Relaxed structures: CuCr2Se4

In CuCr2Se4, every Cu atom was replaced by Ni, Zn or Cd. Each began in the structure of CuCr2Se4, and the atoms and the lattice relaxed within its symmetry.

CdCr2Se4 (Fd-3m), held on the lattice of CuCr2Se4, spin-polarized, relaxed in PBE (Quantum ESPRESSO):
{"group": "Fd-3m", "origin": 2, "cell": {"a": 10.399}, "sites": [["Cd", "8b", 0.125, 0.125, 0.625], ["Cr", "16c", 0, 0, 0], ["Se", "32e", 0.0143, 0.0143, 0.2357]]}
